Crystal record: TiWS3Se (P3m1)

This crystal was built from Mo2S3Se (P3m1; itself made from MoS2 by substitution) by replacing Mo by W, then replacing 50% of the W by Re in an ordered pattern, then replacing Re by Ti.

PBE+D3(BJ): plane-wave DFT (our DFT code), gave the structure

Computing times, on virtual CPUs of a shared Intel Xeon (Granite Rapids) server
Method | k-points | One run
PBE+D3(BJ) (our DFT code) | 12×12×3 | 45 s on 1 CPU
TPSS (VASP) | 12×12×3 | not given
HSE06 (our DFT code) | 7×7×2 | 3.1 min on 1 CPU
One run is the wall time to compute the 6-atom cell from scratch, at fixed geometry with those k-points, plus any analysis of its bands, orbitals and charges, which differs between methods.

The density of states is a broadened average over interpolated bands, and can be 20% or more from the value at the Fermi level itself. The formation energy's elemental references include the S8 molecule.

Method | Formation energy (eV/atom) | Volume per atom (Å³) | Density of states at E_F (states/eV per atom)
PBE+D3(BJ) | −1.017 | 18.40 | 0.33

It has no band gap in PBE+D3(BJ), and the states at the Fermi level are mainly Ti d.

The crystal is trigonal (P3m1). Its primitive cell in POSCAR format:
TiWS3Se
1.0
3.2559 0 0
-1.628 2.8197 0
0 0 12.0242
S Se Ti W
3 1 1 1
Direct
0.6667 0.3333 0.3736
0 0 0.8839
0.6667 0.3333 0.1216
0 0 0.6158
0 0 0.2472
0.6667 0.3333 0.7578